Relaxed structures: MgGeO3

In MgGeO3, one Ge atom in 6 was replaced by Co, Ni or Te. All runs used one cell of 30 atoms, in which the atoms and the lattice relaxed.

MgGeO3 (Cmcm), relaxed in SOGGA11 (VASP):
{"group": "Cmcm", "cell": {"a": 2.824, "b": 9.433, "c": 7.001}, "sites": [["Ge", "4a", 0, 0, 0], ["Mg", "4c", 0, 0.2611, 0.25], ["O", "4c", 0, 0.0829, 0.75], ["O", "8f", 0, 0.3699, 0.5597]]}

MgGeO3 (Cmcm), relaxed in r2SCAN+rVV10 (our DFT code):
{"group": "Cmcm", "cell": {"a": 2.804, "b": 9.313, "c": 6.913}, "sites": [["Ge", "4a", 0, 0, 0], ["Mg", "4c", 0, 0.2594, 0.25], ["O", "4c", 0, 0.0832, 0.75], ["O", "8f", 0, 0.3687, 0.5601]]}

MgGeO3 (Cmcm), relaxed in LDA+U (SIESTA):
{"group": "Cmcm", "cell": {"a": 2.819, "b": 9.321, "c": 6.894}, "sites": [["Ge", "4a", 0, 0, 0], ["Mg", "4c", 0, 0.2609, 0.25], ["O", "4c", 0, 0.084, 0.75], ["O", "8f", 0, 0.3661, 0.5588]]}

Co substituting for Ge in MgGeO3 (Cmcm), 1 in 6, spin-polarized, relaxed in HSE06 (our DFT code):
{"group": "C2/m", "cell": {"a": 9.313, "b": 8.4, "c": 6.899, "beta": 90.79}, "sites": [["Co", "2a", 0, 0, 0], ["Ge", "2c", 0, 0, 0.5], ["Ge", "4g", 0, 0.3322, 0], ["Ge", "4h", 0, 0.3343, 0.5], ["Mg", "4i", 0.2434, 0.5, 0.2319], ["Mg", "8j", 0.2381, 0.1657, 0.2526], ["O", "4i", 0.0803, 0, 0.248], ["O", "4i", 0.13, 0.5, 0.5655], ["O", "4i", 0.131, 0.5, 0.9432], ["O", "8j", 0.0837, 0.3339, 0.2513], ["O", "8j", 0.1295, 0.1655, 0.9443], ["O", "8j", 0.1305, 0.1664, 0.5613]]}

Co substituting for Ge in MgGeO3 (Cmcm), 1 in 6, spin-polarized, relaxed in PBEsol (our DFT code):
{"group": "C2/m", "cell": {"a": 9.335, "b": 8.445, "c": 6.919, "beta": 90.6}, "sites": [["Co", "2a", 0, 0, 0], ["Ge", "2c", 0, 0, 0.5], ["Ge", "4g", 0, 0.3322, 0], ["Ge", "4h", 0, 0.3343, 0.5], ["Mg", "4i", 0.2452, 0.5, 0.2335], ["Mg", "8j", 0.2389, 0.1654, 0.2511], ["O", "4i", 0.0807, 0, 0.2485], ["O", "4i", 0.1316, 0.5, 0.5644], ["O", "4i", 0.1327, 0.5, 0.9429], ["O", "8j", 0.0847, 0.334, 0.2513], ["O", "8j", 0.1305, 0.1661, 0.9442], ["O", "8j", 0.1321, 0.1664, 0.5615]]}

Co substituting for Ge in MgGeO3 (Cmcm), 1 in 6, spin-polarized, relaxed in SOGGA11 (VASP):
{"group": "C2/m", "cell": {"a": 9.403, "b": 8.462, "c": 6.978, "beta": 90.61}, "sites": [["Co", "2a", 0, 0, 0], ["Ge", "2c", 0, 0, 0.5], ["Ge", "4g", 0, 0.3322, 0], ["Ge", "4h", 0, 0.3341, 0.5], ["Mg", "4i", 0.2433, 0.5, 0.2274], ["Mg", "8j", 0.2378, 0.1656, 0.2541], ["O", "4i", 0.0802, 0, 0.249], ["O", "4i", 0.1298, 0.5, 0.5646], ["O", "4i", 0.1311, 0.5, 0.9427], ["O", "8j", 0.0839, 0.3338, 0.251], ["O", "8j", 0.1291, 0.1667, 0.9434], ["O", "8j", 0.1305, 0.1666, 0.5611]]}

Co substituting for Ge in MgGeO3 (Cmcm), 1 in 6, spin-polarized, relaxed in r2SCAN+rVV10 (our DFT code):
{"group": "C2/m", "cell": {"a": 9.275, "b": 8.404, "c": 6.901, "beta": 90.47}, "sites": [["Co", "2a", 0, 0, 0], ["Ge", "2c", 0, 0, 0.5], ["Ge", "4g", 0, 0.3322, 0], ["Ge", "4h", 0, 0.3342, 0.5], ["Mg", "4i", 0.2441, 0.5, 0.2355], ["Mg", "8j", 0.2393, 0.1657, 0.2529], ["O", "4i", 0.0821, 0, 0.2503], ["O", "4i", 0.1313, 0.5, 0.5639], ["O", "4i", 0.1322, 0.5, 0.9418], ["O", "8j", 0.084, 0.334, 0.2509], ["O", "8j", 0.1303, 0.1657, 0.9426], ["O", "8j", 0.1315, 0.1668, 0.5621]]}

Ni substituting for Ge in MgGeO3 (Cmcm), 1 in 6, relaxed in HSE06 (our DFT code):
{"group": "C2/m", "cell": {"a": 9.312, "b": 8.403, "c": 6.9, "beta": 91.2}, "sites": [["Ge", "2c", 0, 0, 0.5], ["Ge", "4g", 0, 0.3322, 0], ["Ge", "4h", 0, 0.3345, 0.5], ["Mg", "4i", 0.2434, 0.5, 0.2313], ["Mg", "8j", 0.2369, 0.1654, 0.2535], ["Ni", "2a", 0, 0, 0], ["O", "4i", 0.0809, 0, 0.2499], ["O", "4i", 0.1302, 0.5, 0.5666], ["O", "4i", 0.1308, 0.5, 0.9444], ["O", "8j", 0.0834, 0.3343, 0.252], ["O", "8j", 0.1297, 0.1647, 0.9478], ["O", "8j", 0.1306, 0.1666, 0.5631]]}

Ni substituting for Ge in MgGeO3 (Cmcm), 1 in 6, relaxed in PBEsol (our DFT code):
{"group": "C2/m", "cell": {"a": 9.332, "b": 8.455, "c": 6.922, "beta": 91.04}, "sites": [["Ge", "2c", 0, 0, 0.5], ["Ge", "4g", 0, 0.3325, 0], ["Ge", "4h", 0, 0.3345, 0.5], ["Mg", "4i", 0.2442, 0.5, 0.2344], ["Mg", "8j", 0.2374, 0.1654, 0.2524], ["Ni", "2a", 0, 0, 0], ["O", "4i", 0.0817, 0, 0.2504], ["O", "4i", 0.132, 0.5, 0.5653], ["O", "4i", 0.1326, 0.5, 0.9444], ["O", "8j", 0.0839, 0.3346, 0.2521], ["O", "8j", 0.1314, 0.1655, 0.9483], ["O", "8j", 0.1322, 0.1664, 0.5626]]}

Ni substituting for Ge in MgGeO3 (Cmcm), 1 in 6, relaxed in r2SCAN (our DFT code):
{"group": "C2/m", "cell": {"a": 9.312, "b": 8.422, "c": 6.911, "beta": 91.05}, "sites": [["Ge", "2c", 0, 0, 0.5], ["Ge", "4g", 0, 0.3324, 0], ["Ge", "4h", 0, 0.3344, 0.5], ["Mg", "4i", 0.2439, 0.5, 0.2339], ["Mg", "8j", 0.2378, 0.1655, 0.2524], ["Ni", "2a", 0, 0, 0], ["O", "4i", 0.0818, 0, 0.2508], ["O", "4i", 0.131, 0.5, 0.5659], ["O", "4i", 0.1317, 0.5, 0.9441], ["O", "8j", 0.0836, 0.3343, 0.252], ["O", "8j", 0.1309, 0.1658, 0.9472], ["O", "8j", 0.1313, 0.1665, 0.563]]}

Ni substituting for Ge in MgGeO3 (Cmcm), 1 in 6, relaxed in SOGGA11 (VASP):
{"group": "C2/m", "cell": {"a": 9.404, "b": 8.476, "c": 6.986, "beta": 91.25}, "sites": [["Ge", "2c", 0, 0, 0.5], ["Ge", "4g", 0, 0.3326, 0], ["Ge", "4h", 0, 0.3342, 0.5], ["Mg", "4i", 0.242, 0.5, 0.2308], ["Mg", "8j", 0.2363, 0.1654, 0.2535], ["Ni", "2a", 0, 0, 0], ["O", "4i", 0.0814, 0, 0.2518], ["O", "4i", 0.1302, 0.5, 0.5661], ["O", "4i", 0.131, 0.5, 0.9452], ["O", "8j", 0.083, 0.3343, 0.2524], ["O", "8j", 0.1304, 0.1668, 0.9482], ["O", "8j", 0.1306, 0.1664, 0.5632]]}

Ni substituting for Ge in MgGeO3 (Cmcm), 1 in 6, relaxed in r2SCAN+rVV10 (our DFT code):
{"group": "C2/m", "cell": {"a": 9.282, "b": 8.403, "c": 6.894, "beta": 90.99}, "sites": [["Ge", "2c", 0, 0, 0.5], ["Ge", "4g", 0, 0.3324, 0], ["Ge", "4h", 0, 0.3343, 0.5], ["Mg", "4i", 0.2444, 0.5, 0.2353], ["Mg", "8j", 0.2385, 0.1655, 0.2519], ["Ni", "2a", 0, 0, 0], ["O", "4i", 0.0818, 0, 0.2506], ["O", "4i", 0.1315, 0.5, 0.5655], ["O", "4i", 0.1321, 0.5, 0.9435], ["O", "8j", 0.0836, 0.3343, 0.2519], ["O", "8j", 0.1314, 0.1658, 0.9468], ["O", "8j", 0.1317, 0.1664, 0.5631]]}

Ni substituting for Ge in MgGeO3 (Cmcm), 1 in 6, relaxed in LDA+U (SIESTA):
{"group": "C2/m", "cell": {"a": 9.274, "b": 8.437, "c": 6.867, "beta": 90.63}, "sites": [["Ge", "2c", 0, 0, 0.5], ["Ge", "4g", 0, 0.3321, 0], ["Ge", "4h", 0, 0.3341, 0.5], ["Mg", "4i", 0.2433, 0.5, 0.2399], ["Mg", "8j", 0.237, 0.1651, 0.2511], ["Ni", "2a", 0, 0, 0], ["O", "4i", 0.081, 0, 0.2483], ["O", "4i", 0.1344, 0.5, 0.5624], ["O", "4i", 0.1346, 0.5, 0.9426], ["O", "8j", 0.0846, 0.3346, 0.2512], ["O", "8j", 0.1326, 0.164, 0.9468], ["O", "8j", 0.1346, 0.1664, 0.5602]]}

Te substituting for Ge in MgGeO3 (Cmcm), 1 in 6, relaxed in HSE06 (our DFT code):
{"group": "C2/m", "cell": {"a": 9.536, "b": 8.649, "c": 7.116, "beta": 90.76}, "sites": [["Ge", "2c", 0, 0, 0.5], ["Ge", "4g", 0, 0.3429, 0], ["Ge", "4h", 0, 0.3303, 0.5], ["Mg", "4i", 0.2262, 0.5, 0.3168], ["Mg", "8j", 0.2418, 0.1737, 0.231], ["O", "4i", 0.1007, 0, 0.2696], ["O", "4i", 0.1254, 0.5, 0.5656], ["O", "4i", 0.1265, 0.5, 0.944], ["O", "8j", 0.0842, 0.3339, 0.26], ["O", "8j", 0.1247, 0.1642, 0.5728], ["O", "8j", 0.1327, 0.1933, 0.9455], ["Te", "2a", 0, 0, 0]]}

Te substituting for Ge in MgGeO3 (Cmcm), 1 in 6, relaxed in PBEsol (our DFT code):
{"group": "C2/m", "cell": {"a": 9.539, "b": 8.689, "c": 7.118, "beta": 90.22}, "sites": [["Ge", "2c", 0, 0, 0.5], ["Ge", "4g", 0, 0.342, 0], ["Ge", "4h", 0, 0.3309, 0.5], ["Mg", "4i", 0.2278, 0.5, 0.3059], ["Mg", "8j", 0.2425, 0.1725, 0.2382], ["O", "4i", 0.1001, 0, 0.2692], ["O", "4i", 0.1277, 0.5, 0.5633], ["O", "4i", 0.1287, 0.5, 0.9438], ["O", "8j", 0.0842, 0.3336, 0.2579], ["O", "8j", 0.1273, 0.165, 0.5694], ["O", "8j", 0.1349, 0.1922, 0.9426], ["Te", "2a", 0, 0, 0]]}

Te substituting for Ge in MgGeO3 (Cmcm), 1 in 6, relaxed in r2SCAN (our DFT code):
{"group": "C2/m", "cell": {"a": 9.524, "b": 8.667, "c": 7.116, "beta": 90.4}, "sites": [["Ge", "2c", 0, 0, 0.5], ["Ge", "4g", 0, 0.3426, 0], ["Ge", "4h", 0, 0.3307, 0.5], ["Mg", "4i", 0.2274, 0.5, 0.311], ["Mg", "8j", 0.2428, 0.173, 0.2357], ["O", "4i", 0.1007, 0, 0.27], ["O", "4i", 0.1267, 0.5, 0.5643], ["O", "4i", 0.1275, 0.5, 0.9434], ["O", "8j", 0.0843, 0.3338, 0.2591], ["O", "8j", 0.126, 0.1647, 0.5712], ["O", "8j", 0.1338, 0.1934, 0.9437], ["Te", "2a", 0, 0, 0]]}

Te substituting for Ge in MgGeO3 (Cmcm), 1 in 6, relaxed in SOGGA11 (VASP):
{"group": "C2/m", "cell": {"a": 9.618, "b": 8.701, "c": 7.193, "beta": 90.71}, "sites": [["Ge", "2c", 0, 0, 0.5], ["Ge", "4g", 0, 0.3431, 0], ["Ge", "4h", 0, 0.3312, 0.5], ["Mg", "4i", 0.2253, 0.5, 0.3156], ["Mg", "8j", 0.24, 0.1741, 0.2315], ["O", "4i", 0.0993, 0, 0.2687], ["O", "4i", 0.126, 0.5, 0.5655], ["O", "4i", 0.1272, 0.5, 0.9451], ["O", "8j", 0.0831, 0.3341, 0.2592], ["O", "8j", 0.1253, 0.1646, 0.5709], ["O", "8j", 0.1327, 0.1928, 0.9447], ["Te", "2a", 0, 0, 0]]}

Te substituting for Ge in MgGeO3 (Cmcm), 1 in 6, relaxed in r2SCAN+rVV10 (our DFT code):
{"group": "C2/m", "cell": {"a": 9.478, "b": 8.649, "c": 7.087, "beta": 90.02}, "sites": [["Ge", "2c", 0, 0, 0.5], ["Ge", "4g", 0, 0.3421, 0], ["Ge", "4h", 0, 0.3311, 0.5], ["Mg", "4i", 0.2288, 0.5, 0.6962], ["Mg", "8j", 0.2434, 0.1722, 0.7599], ["O", "4i", 0.1002, 0, 0.7303], ["O", "4i", 0.1277, 0.5, 0.4375], ["O", "4i", 0.1284, 0.5, 0.0577], ["O", "8j", 0.084, 0.3338, 0.7424], ["O", "8j", 0.1271, 0.1653, 0.4309], ["O", "8j", 0.1347, 0.1927, 0.0589], ["Te", "2a", 0, 0, 0]]}
